Relaxed structures: NbPtS2Te2

In NbPtS2Te2, every Nb atom was replaced by Ti, V or Ta. Each began in the structure of NbPtS2Te2, and the atoms and the lattice relaxed within its symmetry.

NbPtS2Te2 (P2/m), unstable to distortion according to a learned potential, relaxed in r2SCAN+rVV10 (VASP) (doubtful: it relaxed to a cell whose proportions differ from the given one's by over 8%):
{"group": "P2/m", "cell": {"a": 6.378, "b": 3.569, "c": 6.645, "beta": 105.55}, "sites": [["Nb", "1e", 0.5, 0.5, 0], ["Pt", "1a", 0, 0, 0], ["S", "2m", 0.2648, 0, 0.7979], ["Te", "2n", 0.2378, 0.5, 0.2794]]}

NbPtS2Te2 (P2/m), unstable to distortion according to a learned potential, relaxed in vdW-DF-cx (SIESTA):
{"group": "P2/m", "cell": {"a": 5.729, "b": 3.389, "c": 6.868, "beta": 104.29}, "sites": [["Nb", "1e", 0.5, 0.5, 0], ["Pt", "1a", 0, 0, 0], ["S", "2m", 0.262, 0, 0.7758], ["Te", "2n", 0.2551, 0.5, 0.3193]]}

TiPtS2Te2 (P2/m), unstable to distortion according to a learned potential, relaxed in vdW-DF-cx (SIESTA):
{"group": "P2/m", "cell": {"a": 5.906, "b": 3.513, "c": 6.587, "beta": 104.42}, "sites": [["Pt", "1a", 0, 0, 0], ["S", "2m", 0.2759, 0, 0.7842], ["Te", "2n", 0.2394, 0.5, 0.3016], ["Ti", "1e", 0.5, 0.5, 0]]}

VPtS2Te2 (P2/m), spin-polarized, unstable to distortion according to a learned potential, relaxed in vdW-DF-cx (SIESTA):
{"group": "P2/m", "cell": {"a": 5.984, "b": 3.363, "c": 6.524, "beta": 94.51}, "sites": [["Pt", "1a", 0, 0, 0], ["S", "2m", 0.1998, 0, 0.6948], ["Te", "2n", 0.3055, 0.5, 0.2049], ["V", "1f", 0, 0.5, 0.5]]}

TaPtS2Te2 (P2/m), unstable to distortion according to a learned potential, relaxed in r2SCAN+rVV10 (VASP):
{"group": "P2/m", "cell": {"a": 6.392, "b": 3.559, "c": 6.693, "beta": 106.17}, "sites": [["Pt", "1a", 0, 0, 0], ["S", "2m", 0.2638, 0, 0.8001], ["Ta", "1e", 0.5, 0.5, 0], ["Te", "2n", 0.2444, 0.5, 0.2786]]}

TaPtS2Te2 (P2/m), unstable to distortion according to a learned potential, relaxed in vdW-DF-cx (SIESTA):
{"group": "P2/m", "cell": {"a": 5.832, "b": 3.398, "c": 6.84, "beta": 104.42}, "sites": [["Pt", "1a", 0, 0, 0], ["S", "2m", 0.2641, 0, 0.7808], ["Ta", "1e", 0.5, 0.5, 0], ["Te", "2n", 0.2562, 0.5, 0.3158]]}

VPtS2Te2 (P2/m), held on the lattice of NbPtS2Te2, spin-polarized, relaxed in rev-vdW-DF2 (VASP):
{"group": "P2/m", "cell": {"a": 5.831, "b": 3.43, "c": 6.887, "beta": 105.32}, "sites": [["Pt", "1a", 0, 0, 0], ["S", "2m", 0.2752, 0, 0.7958], ["Te", "2n", 0.2517, 0.5, 0.29], ["V", "1e", 0.5, 0.5, 0]]}

VPtS2Te2 (P2/m), held on the lattice of NbPtS2Te2, spin-polarized, relaxed in vdW-DF-cx (SIESTA):
{"group": "P2/m", "cell": {"a": 5.721, "b": 3.385, "c": 6.879, "beta": 104.26}, "sites": [["Pt", "1a", 0, 0, 0], ["S", "2m", 0.2787, 0, 0.7914], ["Te", "2n", 0.2505, 0.5, 0.302], ["V", "1e", 0.5, 0.5, 0]]}
